Relaxed structures: KNa4I5

Films of KNa4I5 were cut with (100) or (110) faces. Each has the bulk's composition, and bare surfaces. Indices refer to the conventional cell of the ordered crystal (I4/mmm). On the cubic axes of the simpler crystal in which Na and K aren't told apart, (100) is of the type {110} and (110) is of the type {100}. The in-plane lattice was held at the bulk's, and all atoms relaxed.

KNa4I5 (I4/mmm), relaxed in PBEsol (Quantum ESPRESSO):
{"group": "I4/mmm", "cell": {"a": 4.643, "c": 32.519}, "sites": [["I", "2b", 0, 0, 0.5], ["I", "4e", 0, 0, 0.1049], ["I", "4e", 0, 0, 0.2992], ["K", "2a", 0, 0, 0], ["Na", "4e", 0, 0, 0.202], ["Na", "4e", 0, 0, 0.3974]]}

The (100) surface of KNa4I5 (I4/mmm), 9.3 Å film, relaxed in r2SCAN (VASP):
40
Lattice="32.7783 0 0 0 4.6869 0 0 0 19.9616" pbc="T T F"
K 16.389 2.343 6.098
I 12.825 2.343 6.322
I 19.953 2.343 6.322
I 0 2.343 6.399
I 6.461 2.343 6.551
I 26.318 2.343 6.551
Na 9.647 2.343 6.869
Na 23.131 2.343 6.869
Na 3.238 2.343 6.99
Na 29.54 2.343 6.99
Na 13.019 0 8.42
Na 19.759 0 8.42
I 16.389 0 8.511
Na 6.565 0 8.664
Na 26.214 0 8.664
K 0 0 8.869
I 9.774 0 8.876
I 23.004 0 8.876
I 3.403 0 9.058
I 29.376 0 9.058
I 12.987 2.343 10.904
I 19.792 2.343 10.904
I 6.615 2.343 11.085
K 16.389 2.343 11.093
I 26.163 2.343 11.085
Na 9.824 2.343 11.298
Na 22.954 2.343 11.298
I 0 2.343 11.451
Na 3.37 2.343 11.542
Na 29.408 2.343 11.542
Na 13.151 0 12.971
Na 19.627 0 12.971
Na 6.742 0 13.093
Na 26.036 0 13.093
I 9.928 0 13.411
I 22.85 0 13.411
I 3.564 0 13.64
I 16.389 0 13.562
I 29.215 0 13.64
K 0 0 13.863

The (100) surface of KNa4I5 (I4/mmm), 9.3 Å film, relaxed in PBEsol (Quantum ESPRESSO):
40
Lattice="32.5193 0 0 0 4.6432 0 0 0 19.9616" pbc="T T F"
K 16.26 2.322 6.086
I 12.738 2.322 6.3
I 19.782 2.322 6.3
I 0 2.322 6.499
I 6.399 2.322 6.579
I 26.12 2.322 6.579
Na 9.589 2.322 6.868
Na 22.93 2.322 6.868
Na 3.206 2.322 7.069
Na 29.313 2.322 7.069
Na 12.925 0 8.395
Na 19.595 0 8.395
I 16.26 0 8.465
Na 6.519 0 8.672
Na 26 0 8.672
K 0 0 8.941
I 9.707 0 8.883
I 22.812 0 8.883
I 3.376 0 9.131
I 29.144 0 9.131
I 12.884 2.322 10.83
I 19.635 2.322 10.83
K 16.26 2.322 11.02
I 6.553 2.322 11.079
I 25.967 2.322 11.079
Na 9.741 2.322 11.29
Na 22.779 2.322 11.29
I 0 2.322 11.497
Na 3.335 2.322 11.566
Na 29.184 2.322 11.566
Na 13.054 0 12.893
Na 19.466 0 12.893
Na 6.67 0 13.094
Na 25.849 0 13.094
I 9.86 0 13.383
I 22.659 0 13.383
I 16.26 0 13.463
I 3.522 0 13.661
I 28.997 0 13.661
K 0 0 13.876

The (110) surface of KNa4I5 (I4/mmm), 9.8 Å film, relaxed in r2SCAN (VASP):
30
Lattice="6.6283 0 0 -3.3141 16.3892 0 0 0 19.5634" pbc="T T F"
I 0 0 6.219
K 3.314 0 6.258
I 3.314 3.457 6.525
I 0 6.578 6.503
I 3.314 9.811 6.503
I 0 12.933 6.525
Na 0 3.347 6.657
Na 3.314 6.621 6.666
Na 0 9.768 6.666
Na 3.314 13.042 6.657
K 0 0 9.782
I 3.314 0 9.782
Na 3.314 3.339 9.782
I 0 3.427 9.782
Na 0 6.613 9.782
I 3.314 6.587 9.782
I 0 9.802 9.782
Na 3.314 9.777 9.782
Na 0 13.05 9.782
I 3.314 12.962 9.782
Na 0 3.347 12.907
Na 3.314 6.621 12.897
Na 0 9.768 12.897
Na 3.314 13.042 12.907
I 3.314 3.457 13.039
I 0 12.933 13.039
I 0 6.578 13.06
I 3.314 9.811 13.06
I 0 0 13.344
K 3.314 0 13.305

The (110) surface of KNa4I5 (I4/mmm), 9.8 Å film, relaxed in PBEsol (Quantum ESPRESSO):
30
Lattice="6.5665 0 0 -3.2833 16.2597 0 0 0 19.5634" pbc="T T F"
I 0 0 6.257
K 3.283 0 6.287
I 0 6.52 6.528
I 3.283 9.74 6.528
I 3.283 3.422 6.552
I 0 12.837 6.552
Na 0 3.318 6.667
Na 3.283 6.576 6.677
Na 0 9.684 6.677
Na 3.283 12.941 6.667
K 0 0 9.782
I 3.283 0 9.782
Na 3.283 3.293 9.782
I 0 3.395 9.782
I 3.283 6.525 9.782
Na 0 6.563 9.782
I 0 9.734 9.782
Na 3.283 9.697 9.782
I 3.283 12.865 9.782
Na 0 12.967 9.782
Na 0 3.318 12.896
Na 3.283 6.576 12.886
Na 0 9.684 12.886
Na 3.283 12.941 12.896
I 3.283 3.422 13.012
I 0 6.52 13.036
I 3.283 9.74 13.036
I 0 12.837 13.012
I 0 0 13.307
K 3.283 0 13.276
